Relaxed structures: TiVGe2

Films of TiVGe2 with (100) faces were cut to different thicknesses. Each has the bulk's composition, and bare surfaces. Indices refer to the conventional cell of the ordered crystal (Imm2). The in-plane lattice was held at the bulk's, and all atoms relaxed.

The (100) surface of TiVGe2 (Imm2), 4.8 Å film, relaxed in PBEsol:
12
Lattice="7.9334 0 0 0 4.7117 0 0 0 16.1805" pbc="T T F"
Ge 1.968 0.6 6.501
Ge 5.965 0.6 6.501
Ti 0 2.175 6.512
V 3.967 2.115 6.941
V 0 0.121 8.09
Ge 1.867 2.983 8.09
Ge 6.066 2.983 8.09
Ti 3.967 4.652 8.09
V 3.967 2.115 9.24
Ge 1.968 0.6 9.679
Ge 5.965 0.6 9.679
Ti 0 2.175 9.669

The (100) surface of TiVGe2 (Imm2), 6.4 Å film, relaxed in PBEsol:
16
Lattice="7.9334 0 0 0 4.7117 0 0 0 17.7708" pbc="T T F"
Ge 1.967 0.587 6.527
Ge 5.967 0.587 6.527
Ti 0 2.217 6.56
V 3.967 2.054 6.695
Ge 2.03 2.958 7.983
Ge 5.904 2.958 7.983
V 0 4.662 8.073
Ti 3.967 0.023 8.155
Ti 0 2.379 9.616
V 3.967 2.307 9.697
Ge 1.937 0.603 9.788
Ge 5.996 0.603 9.788
V 0 4.41 11.076
Ge 2 2.943 11.243
Ge 5.933 2.943 11.243
Ti 3.967 4.573 11.21

The (100) surface of TiVGe2 (Imm2), 8.0 Å film, relaxed in PBEsol:
20
Lattice="7.9334 0 0 0 4.7117 0 0 0 19.361" pbc="T T F"
Ge 1.978 0.593 6.493
Ge 5.955 0.593 6.493
Ti 0 2.19 6.559
V 3.967 2.062 6.729
Ge 2.007 2.923 8.021
Ge 5.926 2.923 8.021
Ti 3.967 0.002 8.125
V 0 4.703 8.062
Ge 1.904 0.575 9.681
Ge 6.03 0.575 9.681
V 3.967 2.256 9.681
Ti 0 2.379 9.681
Ti 3.967 0.002 11.236
Ge 2.007 2.923 11.34
Ge 5.926 2.923 11.34
V 0 4.703 11.299
V 3.967 2.062 12.632
Ti 0 2.19 12.802
Ge 1.978 0.593 12.868
Ge 5.955 0.593 12.868

The (100) surface of TiVGe2 (Imm2), 9.5 Å film, relaxed in PBEsol:
24
Lattice="7.9334 0 0 0 4.7117 0 0 0 20.9513" pbc="T T F"
Ge 1.975 0.572 6.485
Ge 5.958 0.572 6.485
Ti 0 2.182 6.574
V 3.967 2.04 6.729
Ge 2.008 2.942 7.999
Ge 5.925 2.942 7.999
V 0 0.001 8.092
Ti 3.967 0.014 8.146
V 3.967 2.253 9.645
Ge 1.903 0.549 9.717
Ge 6.03 0.549 9.717
Ti 0 2.389 9.652
Ge 2.064 2.905 11.234
Ge 5.87 2.905 11.234
Ti 3.967 0.033 11.3
V 0 4.608 11.306
Ti 0 2.37 12.806
V 3.967 2.356 12.859
Ge 1.958 0.586 12.952
Ge 5.975 0.586 12.952
V 0 4.396 14.222
Ti 3.967 4.538 14.378
Ge 1.991 2.928 14.466
Ge 5.942 2.928 14.466
